Relaxed structures: GeBiGaSe4

In GeBiGaSe4, every Bi atom was replaced by Sc or In. Each began in the structure of GeBiGaSe4, and the atoms and the lattice relaxed within its symmetry.

GeInGaSe4 (I-4m2), held on the lattice of GeBiGaSe4, relaxed in PBE:
{"group": "I-4m2", "cell": {"a": 5.719, "c": 10.893}, "sites": [["Ga", "2b", 0, 0, 0.5], ["Ge", "2a", 0, 0, 0], ["In", "2d", 0, 0.5, 0.75], ["Se", "4e", 0, 0, 0.2592], ["Se", "4f", 0, 0.5, 0.5039]]}
